Relaxed structures: Hf2MoZn2

Films of Hf2MoZn2 with (100) faces were cut to different thicknesses. Each has the bulk's composition, and bare surfaces. Indices refer to the conventional cell of the ordered crystal (Cmmm). The in-plane lattice was held at the bulk's, and all atoms relaxed.

The (100) surface of Hf2MoZn2 (Cmmm), 3.6 Å film, relaxed in r2SCAN:
10
Lattice="14.3601 0 0 0 3.3681 0 0 0 14.816" pbc="T T F"
Zn 2.898 1.685 6.332
Zn 11.463 1.685 6.332
Hf 5.556 0.002 6.624
Hf 8.804 0.002 6.624
Mo 0 1.685 6.953
Mo 7.18 1.686 7.863
Hf 1.624 0.001 8.192
Hf 12.736 0.001 8.192
Zn 4.283 1.686 8.484
Zn 10.078 1.686 8.484

The (100) surface of Hf2MoZn2 (Cmmm), 3.6 Å film, relaxed in PBEsol:
10
Lattice="14.2779 0 0 0 3.3346 0 0 0 14.816" pbc="T T F"
Zn 2.875 1.669 6.324
Zn 11.403 1.669 6.324
Hf 5.521 0.002 6.634
Hf 8.757 0.002 6.634
Mo 0 1.668 6.942
Mo 7.139 1.67 7.874
Hf 1.618 0.001 8.182
Hf 12.66 0.001 8.182
Zn 4.264 1.669 8.492
Zn 10.014 1.669 8.492

The (100) surface of Hf2MoZn2 (Cmmm), 5.4 Å film, relaxed in r2SCAN:
15
Lattice="14.3601 0 0 0 3.3681 0 0 0 16.6319" pbc="T T F"
Zn 2.887 1.686 6.232
Zn 11.473 1.686 6.232
Hf 5.612 0.002 6.67
Hf 8.748 0.002 6.67
Mo 0 1.686 7.18
Hf 1.984 0.002 8.316
Hf 12.376 0.002 8.316
Zn 4.304 1.686 8.316
Mo 7.18 1.686 8.316
Zn 10.056 1.686 8.316
Mo 0 1.686 9.451
Hf 5.612 0.002 9.962
Hf 8.748 0.002 9.962
Zn 2.887 1.686 10.4
Zn 11.473 1.686 10.4

The (100) surface of Hf2MoZn2 (Cmmm), 5.4 Å film, relaxed in PBEsol:
15
Lattice="14.2779 0 0 0 3.3346 0 0 0 16.6319" pbc="T T F"
Zn 2.851 1.669 6.231
Zn 11.427 1.669 6.231
Hf 5.594 0.002 6.671
Hf 8.684 0.002 6.671
Mo 0 1.669 7.188
Hf 1.992 0.002 8.316
Hf 12.286 0.002 8.316
Zn 4.286 1.669 8.316
Mo 7.139 1.669 8.316
Zn 9.992 1.669 8.316
Mo 0 1.669 9.444
Hf 5.594 0.002 9.961
Hf 8.684 0.002 9.961
Zn 2.851 1.669 10.401
Zn 11.427 1.669 10.401

The (100) surface of Hf2MoZn2 (Cmmm), 7.3 Å film, relaxed in r2SCAN:
20
Lattice="14.3601 0 0 0 3.3681 0 0 0 18.4479" pbc="T T F"
Zn 2.649 1.689 6.309
Zn 11.712 1.689 6.309
Hf 5.609 0.003 6.588
Hf 8.751 0.003 6.588
Mo 0 1.685 7.032
Mo 7.18 1.687 8.1
Zn 4.214 1.687 8.18
Zn 10.146 1.687 8.18
Hf 1.605 0.002 8.457
Hf 12.755 0.002 8.457
Hf 5.575 0.003 9.991
Hf 8.785 0.003 9.991
Mo 0 1.686 10.348
Zn 2.966 1.686 10.268
Zn 11.395 1.686 10.268
Mo 7.18 1.688 11.416
Hf 1.571 0.002 11.86
Hf 12.789 0.002 11.86
Zn 4.531 1.684 12.139
Zn 9.829 1.684 12.139

The (100) surface of Hf2MoZn2 (Cmmm), 7.3 Å film, relaxed in PBEsol:
20
Lattice="14.2779 0 0 0 3.3346 0 0 0 18.4479" pbc="T T F"
Zn 2.629 1.669 6.306
Zn 11.648 1.669 6.306
Hf 5.591 0.002 6.602
Hf 8.687 0.002 6.602
Mo 0 1.669 7.058
Mo 7.139 1.67 8.126
Zn 4.188 1.67 8.185
Zn 10.09 1.67 8.185
Hf 1.604 0.002 8.457
Hf 12.673 0.002 8.457
Hf 5.534 0.002 9.99
Hf 8.743 0.002 9.99
Mo 0 1.67 10.322
Zn 2.951 1.67 10.263
Zn 11.327 1.67 10.263
Mo 7.139 1.67 11.39
Hf 1.548 0.002 11.846
Hf 12.73 0.002 11.846
Zn 4.51 1.67 12.142
Zn 9.768 1.67 12.142
